Relaxed structures: GaAl2P2Sb

Hydrostatic pressure was applied to GaAl2P2Sb. The atoms and the lattice relaxed at each pressure.

GaAl2P2Sb (I-4m2), relaxed in PBEsol+D3 (GPAW):
{"group": "I-4m2", "cell": {"a": 4.01, "c": 17.032}, "sites": [["Al", "4e", 0, 0, 0.3461], ["Ga", "2a", 0, 0, 0], ["P", "4f", 0, 0.5, 0.0777], ["Sb", "2d", 0, 0.5, 0.75]]}

GaAl2P2Sb (I-4m2), relaxed in TM (VASP):
{"group": "I-4m2", "cell": {"a": 4.008, "c": 17.079}, "sites": [["Al", "4e", 0, 0, 0.3468], ["Ga", "2a", 0, 0, 0], ["P", "4f", 0, 0.5, 0.0771], ["Sb", "2d", 0, 0.5, 0.75]]}

GaAl2P2Sb (I-4m2), relaxed in SCAN (GPAW):
{"group": "I-4m2", "cell": {"a": 4.024, "c": 17.12}, "sites": [["Al", "4e", 0, 0, 0.3458], ["Ga", "2a", 0, 0, 0], ["P", "4f", 0, 0.5, 0.0779], ["Sb", "2d", 0, 0.5, 0.75]]}

GaAl2P2Sb (I-4m2), at 1 GPa, relaxed in PBEsol+D3 (GPAW):
{"group": "I-4m2", "cell": {"a": 3.992, "c": 16.962}, "sites": [["Al", "4e", 0, 0, 0.3461], ["Ga", "2a", 0, 0, 0], ["P", "4f", 0, 0.5, 0.0777], ["Sb", "2d", 0, 0.5, 0.75]]}

GaAl2P2Sb (I-4m2), at 1 GPa, relaxed in TM (VASP):
{"group": "I-4m2", "cell": {"a": 3.989, "c": 16.998}, "sites": [["Al", "4e", 0, 0, 0.3469], ["Ga", "2a", 0, 0, 0], ["P", "4f", 0, 0.5, 0.077], ["Sb", "2d", 0, 0.5, 0.75]]}

GaAl2P2Sb (I-4m2), at 1 GPa, relaxed in SCAN (GPAW):
{"group": "I-4m2", "cell": {"a": 4.007, "c": 17.051}, "sites": [["Al", "4e", 0, 0, 0.3459], ["Ga", "2a", 0, 0, 0], ["P", "4f", 0, 0.5, 0.0779], ["Sb", "2d", 0, 0.5, 0.75]]}

GaAl2P2Sb (I-4m2), at 2 GPa, relaxed in PBEsol+D3 (GPAW):
{"group": "I-4m2", "cell": {"a": 3.976, "c": 16.895}, "sites": [["Al", "4e", 0, 0, 0.3462], ["Ga", "2a", 0, 0, 0], ["P", "4f", 0, 0.5, 0.0776], ["Sb", "2d", 0, 0.5, 0.75]]}

GaAl2P2Sb (I-4m2), at 2 GPa, relaxed in TM (VASP):
{"group": "I-4m2", "cell": {"a": 3.978, "c": 16.872}, "sites": [["Al", "4e", 0, 0, 0.347], ["Ga", "2a", 0, 0, 0], ["P", "4f", 0, 0.5, 0.0769], ["Sb", "2d", 0, 0.5, 0.75]]}

GaAl2P2Sb (I-4m2), at 2 GPa, relaxed in SCAN (GPAW):
{"group": "I-4m2", "cell": {"a": 3.991, "c": 16.983}, "sites": [["Al", "4e", 0, 0, 0.3459], ["Ga", "2a", 0, 0, 0], ["P", "4f", 0, 0.5, 0.0779], ["Sb", "2d", 0, 0.5, 0.75]]}

GaAl2P2Sb (I-4m2), at 4 GPa, relaxed in r2SCAN (VASP):
{"group": "I-4m2", "cell": {"a": 3.962, "c": 16.872}, "sites": [["Al", "4e", 0, 0, 0.3467], ["Ga", "2a", 0, 0, 0], ["P", "4f", 0, 0.5, 0.0771], ["Sb", "2d", 0, 0.5, 0.75]]}

GaAl2P2Sb (I-4m2), at 4 GPa, relaxed in PBEsol (Quantum ESPRESSO):
{"group": "I-4m2", "cell": {"a": 3.949, "c": 16.799}, "sites": [["Al", "4e", 0, 0, 0.3467], ["Ga", "2a", 0, 0, 0], ["P", "4f", 0, 0.5, 0.0769], ["Sb", "2d", 0, 0.5, 0.75]]}

GaAl2P2Sb (I-4m2), at 4 GPa, relaxed in PBEsol+D3 (GPAW):
{"group": "I-4m2", "cell": {"a": 3.946, "c": 16.772}, "sites": [["Al", "4e", 0, 0, 0.3463], ["Ga", "2a", 0, 0, 0], ["P", "4f", 0, 0.5, 0.0776], ["Sb", "2d", 0, 0.5, 0.75]]}

GaAl2P2Sb (I-4m2), at 4 GPa, relaxed in TM (VASP):
{"group": "I-4m2", "cell": {"a": 3.948, "c": 16.752}, "sites": [["Al", "4e", 0, 0, 0.3472], ["Ga", "2a", 0, 0, 0], ["P", "4f", 0, 0.5, 0.0768], ["Sb", "2d", 0, 0.5, 0.75]]}

GaAl2P2Sb (I-4m2), at 4 GPa, relaxed in SCAN (GPAW):
{"group": "I-4m2", "cell": {"a": 3.961, "c": 16.859}, "sites": [["Al", "4e", 0, 0, 0.346], ["Ga", "2a", 0, 0, 0], ["P", "4f", 0, 0.5, 0.0779], ["Sb", "2d", 0, 0.5, 0.75]]}
